Relaxed structures: PdPtGe

In PdPtGe, every Pt atom was replaced by Si or Ru. Each began in the structure of PdPtGe, and the atoms and the lattice relaxed within its symmetry.

PdPtGe (I-4m2), relaxed in rVV10 (VASP):
{"group": "I-4m2", "cell": {"a": 4.065, "c": 6.4}, "sites": [["Ge", "2a", 0, 0, 0], ["Pd", "2c", 0, 0.5, 0.25], ["Pt", "2d", 0, 0.5, 0.75]]}

PdPtGe (I-4m2), relaxed in PBE (CP2K):
{"group": "I-4m2", "cell": {"a": 4.036, "c": 6.312}, "sites": [["Ge", "2a", 0, 0, 0], ["Pd", "2c", 0, 0.5, 0.25], ["Pt", "2d", 0, 0.5, 0.75]]}

PdSiGe (I-4m2), unstable to distortion according to a learned potential, relaxed in rVV10 (VASP):
{"group": "I-4m2", "cell": {"a": 3.719, "c": 7.975}, "sites": [["Ge", "2a", 0, 0, 0], ["Pd", "2c", 0, 0.5, 0.25], ["Si", "2d", 0, 0.5, 0.75]]}

PdSiGe (I-4m2), unstable to distortion according to a learned potential, relaxed in r2SCAN (our DFT code):
{"group": "I-4m2", "cell": {"a": 3.694, "c": 7.498}, "sites": [["Ge", "2a", 0, 0, 0], ["Pd", "2c", 0, 0.5, 0.25], ["Si", "2d", 0, 0.5, 0.75]]}

PdSiGe (I-4m2), unstable to distortion according to a learned potential, relaxed in PBE (CP2K):
{"group": "I-4m2", "cell": {"a": 3.703, "c": 7.797}, "sites": [["Ge", "2a", 0, 0, 0], ["Pd", "2c", 0, 0.5, 0.25], ["Si", "2d", 0, 0.5, 0.75]]}

PdRuGe (F-43m), relaxed in rVV10 (VASP):
{"group": "F-43m", "cell": {"a": 5.864}, "sites": [["Ge", "4a", 0, 0, 0], ["Pd", "4d", 0.25, 0.25, 0.75], ["Ru", "4c", 0.25, 0.25, 0.25]]}

PdRuGe (F-43m), relaxed in r2SCAN (our DFT code):
{"group": "F-43m", "cell": {"a": 5.75}, "sites": [["Ge", "4a", 0, 0, 0], ["Pd", "4c", 0.25, 0.25, 0.25], ["Ru", "4d", 0.25, 0.25, 0.75]]}

PdRuGe (F-43m), relaxed in PBE (CP2K):
{"group": "F-43m", "cell": {"a": 5.825}, "sites": [["Ge", "4a", 0, 0, 0], ["Pd", "4c", 0.25, 0.25, 0.25], ["Ru", "4d", 0.25, 0.25, 0.75]]}

PdSiGe (I-4m2), held on the lattice of PdPtGe, relaxed in PBEsol (our DFT code):
{"group": "I-4m2", "cell": {"a": 3.974, "c": 6.173}, "sites": [["Ge", "2a", 0, 0, 0], ["Pd", "2c", 0, 0.5, 0.25], ["Si", "2d", 0, 0.5, 0.75]]}

PdSiGe (I-4m2), held on the lattice of PdPtGe, relaxed in rVV10 (VASP):
{"group": "I-4m2", "cell": {"a": 4.065, "c": 6.4}, "sites": [["Ge", "2a", 0, 0, 0], ["Pd", "2c", 0, 0.5, 0.25], ["Si", "2d", 0, 0.5, 0.75]]}

PdSiGe (I-4m2), held on the lattice of PdPtGe, relaxed in r2SCAN (our DFT code):
{"group": "I-4m2", "cell": {"a": 3.999, "c": 6.19}, "sites": [["Ge", "2a", 0, 0, 0], ["Pd", "2c", 0, 0.5, 0.25], ["Si", "2d", 0, 0.5, 0.75]]}

PdSiGe (I-4m2), held on the lattice of PdPtGe, relaxed in PBE (CP2K):
{"group": "I-4m2", "cell": {"a": 4.036, "c": 6.312}, "sites": [["Ge", "2a", 0, 0, 0], ["Pd", "2c", 0, 0.5, 0.25], ["Si", "2d", 0, 0.5, 0.75]]}
